Relaxed structures: CsInO2

One point defect at a time was put into CsInO2: O vacancy; In vacancy; In interstitial. The perfect cell has 32 atoms. Its lattice was held, and the atoms relaxed.

A neutral O vacancy in CsInO2 (P63/mmc), 32-atom cell, relaxed in PBEsol (VASP):
{"group": "P3m1", "cell": {"a": 6.832, "c": 13.225}, "sites": [["Cs", "1a", 0, 0, 0.2503], ["Cs", "1c", "2/3", "1/3", 0.7465], ["Cs", "3d", 0.1669, 0.3338, 0.753], ["Cs", "3d", 0.5002, 0.0003, 0.25], ["In", "1b", "1/3", "2/3", 0.0002], ["In", "1b", "1/3", "2/3", 0.5], ["In", "3d", 0.3326, 0.1663, 0.5], ["In", "3d", 0.3337, 0.1668, 0.9998], ["O", "1a", 0, 0, 0.9166], ["O", "1c", "2/3", "1/3", 0.0815], ["O", "1c", "2/3", "1/3", 0.4195], ["O", "3d", 0.0006, 0.5003, 0.9161], ["O", "3d", 0.0032, 0.5016, 0.5849], ["O", "3d", 0.1667, 0.3333, 0.082], ["O", "3d", 0.1686, 0.3371, 0.415]]}

A neutral In vacancy in CsInO2 (P63/mmc), 32-atom cell, spin-polarized, relaxed in PBEsol (VASP):
{"group": "P-3m1", "cell": {"a": 6.832, "c": 13.225}, "sites": [["Cs", "2d", "1/3", "2/3", 0.7683], ["Cs", "6i", 0.1656, 0.3313, 0.2571], ["In", "1a", 0, 0, 0], ["In", "3e", 0, 0.5, 0], ["In", "3f", 0, 0.5, 0.5], ["O", "2d", "1/3", "2/3", 0.0839], ["O", "2d", "1/3", "2/3", 0.4128], ["O", "6i", 0.1657, 0.3314, 0.9185], ["O", "6i", 0.1906, 0.3812, 0.59]]}

A neutral In interstitial in CsInO2 (P63/mmc), 32-atom cell, relaxed in PBEsol (VASP):
33
Lattice="6.8323 0 0 -3.4161 5.9169 0 0 0 13.2251" pbc="T T T"
In 0.049 5.84 0.149
In 5.1 2.913 0.166
In 1.697 2.986 0.155
In 3.346 5.841 0.172
O 1.703 0.945 1.092
O 5.112 0.915 1.236
O 0.03 3.927 1.236
O 3.385 3.912 1.238
Cs 0.048 1.929 3.219
Cs 3.432 1.928 3.238
Cs -1.676 4.915 3.226
Cs 1.739 4.896 3.234
O 5.208 0.959 5.271
O 0.061 3.903 5.277
O 3.487 3.923 5.266
O 1.777 0.954 5.448
In 1.787 3.036 6.301
In 0.172 5.834 6.289
In 3.4 5.832 6.321
In -1.62 2.931 6.355
O 3.585 2.008 7.397
O -1.661 4.815 7.441
O 0.009 1.961 7.463
O 1.767 4.897 7.508
In 1.837 0.964 8.239
Cs 5.124 0.947 9.835
Cs 0.009 3.907 9.83
Cs 3.425 3.894 9.834
Cs 1.64 0.928 11.076
O 1.711 4.893 12.185
O 3.5 1.985 12.325
O -1.714 4.752 12.346
O -0.137 2.01 12.353
